Ti2Pt2Pd2InAl (P-4m2)

This crystal was modelled from Ti2Pt2Cu2InAl (P-4m2) by replacing Cu by Pd.

How was it computed?
The DFT code relaxed the cell in r2SCAN, with the DFT code's soft PAW datasets, plane waves to 500 eV, Gaussian smearing of 0.1 eV. A copy was also relaxed with the hybrid HSE06, PBEsol and the machine-learned potential MACE-MPA-0.

Computing times, on virtual CPUs of a shared Intel Xeon server
Method | k-points | One run
r2SCAN | 8×8×6 | 3 min on 1 CPU
PBEsol | 8×8×6 | 92 s on 1 CPU
r2SCAN (second run) | 8×8×6 | 85 s on 1 CPU
HSE06 | 7×7×5 | 2.3 min on 4 CPUs
MACE-MPA-0 | n/a | under 1 s on 1 CPU
One run is the wall time to compute the 8-atom cell from scratch, at fixed geometry with those k-points, plus any analysis of its bands, orbitals and charges, which differs between methods.

HSE06 tends to make a metal's bands too wide and its moments too large, so a GGA is often nearer to measurement. The density of states is a broadened average over interpolated bands, and can be 20% or more from the value at the Fermi level itself.

What does the calculation predict?
Formation energy (eV/atom): r2SCAN gives −0.843, HSE06 gives −0.937, PBEsol gives −0.793, MACE-MPA-0 gives −0.797
Volume per atom (Å³): r2SCAN gives 15.75, HSE06 gives 15.69, PBEsol gives 15.49, MACE-MPA-0 gives 15.97
Bulk modulus (GPa): PBEsol gives 179, MACE-MPA-0 gives 150
Density of states at E_F (states/eV per atom): r2SCAN gives 0.72, HSE06 gives 0.50, PBEsol gives 0.78
Shear modulus (GPa): PBEsol gives 29, MACE-MPA-0 gives 42
Debye temperature from elasticity (K): PBEsol gives 218, MACE-MPA-0 gives 261

It has no band gap in r2SCAN. It has none in HSE06 either.

What is known of its stability?
At 0 K, r2SCAN finds no imaginary vibration at the zone centre.

Where are the atoms?
data_Ti2Pt2Pd2InAl
_symmetry_space_group_name_H-M 'P-4m2'
_symmetry_Int_Tables_number 115
_cell_length_a 4.329
_cell_length_b 4.329
_cell_length_c 6.725
_cell_angle_alpha 90
_cell_angle_beta 90
_cell_angle_gamma 90
loop_
_atom_site_label
_atom_site_fract_x
_atom_site_fract_y
_atom_site_fract_z
Al1 0 0 0.5
Ti1 0 0 0
Ti2 0.5 0.5 0.5
Pd1 0.5 0 0.2669
In1 0.5 0.5 0
Pt1 0 0.5 0.276